Relaxed structures: Ni2AlBi

Films of Ni2AlBi with (100) faces were cut to different thicknesses. Each has the bulk's composition, and bare surfaces. Indices refer to the conventional cell of the ordered crystal (Pmn21). The in-plane lattice was held at the bulk's, and all atoms relaxed.

The (100) surface of Ni2AlBi (Pmn21), 3.9 Å film, relaxed in LDA (VASP):
8
Lattice="5.9876 0 0 0 5.0789 0 0 0 14.9724" pbc="T T F"
Bi 0.012 3.775 5.744
Ni 1.173 1.663 7.012
Ni 4.813 1.673 7.003
Al 2.989 3.047 7.11
Al 2.998 0.507 7.862
Ni 1.175 4.213 7.969
Ni 4.815 4.202 7.961
Bi 5.976 1.236 9.229

The (100) surface of Ni2AlBi (Pmn21), 5.9 Å film, relaxed in LDA (VASP):
12
Lattice="5.9876 0 0 0 5.0789 0 0 0 16.9449" pbc="T T F"
Bi 0.517 4.453 6.18
Ni 3.922 0.686 6.658
Ni 1.631 1.775 6.687
Al 3.428 3.26 6.877
Al 2.517 0.531 8.472
Bi 5.57 1.782 8.472
Ni 1.518 3.478 8.472
Ni 4.853 4.335 8.472
Al 3.428 3.26 10.068
Ni 3.922 0.686 10.287
Ni 1.631 1.775 10.258
Bi 0.517 4.453 10.765

The (100) surface of Ni2AlBi (Pmn21), 7.9 Å film, relaxed in LDA (VASP):
16
Lattice="5.9876 0 0 0 5.0789 0 0 0 18.9173" pbc="T T F"
Bi 0.626 4.458 6.286
Ni 3.828 0.626 6.647
Ni 1.655 1.747 6.719
Al 3.45 3.242 6.751
Bi 5.535 1.854 8.303
Ni 1.758 3.403 8.518
Ni 4.589 4.341 8.531
Al 2.558 0.643 8.624
Al 3.429 3.183 10.293
Ni 4.229 0.864 10.399
Ni 1.398 1.802 10.387
Bi 0.453 4.393 10.615
Al 2.537 0.702 12.166
Ni 4.332 4.287 12.198
Ni 2.159 3.166 12.27
Bi 5.361 1.919 12.632
